Computed properties of SrNb2O6 (P4/mmm)

SrNb2O6 was derived from EuNb2O6 (Pmmm; itself made from EuTa2O6 by substitution) by replacing Eu by Sr.

Method
The geometry is from PBEsol (VASP, 520 eV cutoff) under symmetry constraints. Values from the machine-learned potential MACE-MPA-0 follow a separate relaxation.

Computing times, on virtual CPUs of a shared server
Method | k-points | Work | Runs | Total CPU time
PBEsol (VASP) | 8×8×4 | 5 cells of 9 atoms, relaxed | 33 | 3.1 h
MACE-MPA-0 | n/a | 5 cells of 9 atoms, relaxed, some with phonons | 76 | 0.7 min
This crystal was computed as one of a series. A total includes any relaxation, mostly from another method's geometry, and further runs for band edges, spin states, other properties or references, whose cells and meshes can differ.

Properties
Property | Method and value
Band gap (eV) | PBEsol gives 1.48
Formation energy (eV/atom) | PBEsol gives −2.961, MACE-MPA-0 gives −2.912
Volume per atom (Å³) | PBEsol gives 13.61, MACE-MPA-0 gives 14.30

In PBEsol the gap is indirect; the valence edge is mainly O p; the conduction edge is mainly Nb d.

Stability
At 0 K, MACE-MPA-0 finds it unstable, with imaginary vibration at the zone centre (down to 142i cm⁻¹).

Structure
The crystal is tetragonal (P4/mmm). Its primitive cell in extended XYZ format, in Å:
9
Lattice="0 2.775 -2.775 0 2.775 2.775 7.9522 0 0" pbc="T T T"
O 1.851 1.388 1.388
O 6.101 1.388 1.388
O 3.976 2.775 0
O 0 2.775 0
O 1.851 1.388 -1.388
O 6.101 1.388 -1.388
Nb 2.068 2.775 0
Nb 5.884 2.775 0
Sr 0 0 0

Nb has 6 O at 1.91 to 2.07 Å.